In3Ga2N2As3 (Cm)

In3Ga2N2As3 was built from In3Al2N2As3 (Cm; itself made from InAs by substitution) by replacing Al by Ga.

The geometry is from PBE (our DFT code, 420 eV cutoff) under symmetry constraints. Values from the machine-learned potential MACE-MPA-0 follow a separate relaxation.

Computing times, on virtual CPUs of a shared Intel Xeon (Granite Rapids) server
Method | k-points | One run
PBE (our DFT code) | 6×5×6 | 4.2 min on 1 CPU
LAK (VASP) | 6×5×6 | not given
HSE03 (our DFT code) | 4×3×4 | 6.1 min on 2 CPUs
MACE-MPA-0 | n/a | under 1 s on 1 CPU
One run is the wall time to compute the 10-atom cell from scratch, at fixed geometry with those k-points, plus any analysis of its bands, orbitals and charges, which differs between methods.

data_In3Ga2N2As3
_symmetry_space_group_name_H-M 'Cm'
_symmetry_Int_Tables_number 8
_cell_length_a 20.432
_cell_length_b 3.887
_cell_length_c 5.491
_cell_angle_alpha 90
_cell_angle_beta 105.34
_cell_angle_gamma 90
loop_
_atom_site_label
_atom_site_fract_x
_atom_site_fract_y
_atom_site_fract_z
N1 0.3847 0 0.3624
N2 0.2158 0 0.2244
Ga1 0.8937 0 0.1895
Ga2 0.3022 0 0.4948
As1 0.9961 0 0.0281
As2 0.8063 0 0.7762
As3 0.5982 0 0.6277
In1 0.4729 0 0.6949
In2 0.7083 0 0.006
In3 0.1219 0 0.3458

Ga has 2 As at 2.47 to 2.49 and 2 N at 1.98 to 2.19 Å.

Property | PBE | MACE-MPA-0
Formation energy (eV/atom) | −0.033 | −0.094
Volume per atom (Å³) | 21.02 | 21.03
Bulk modulus (GPa) | n/a | 68

It has no band gap in PBE.

At 0 K, PBE finds no imaginary vibration at the zone centre.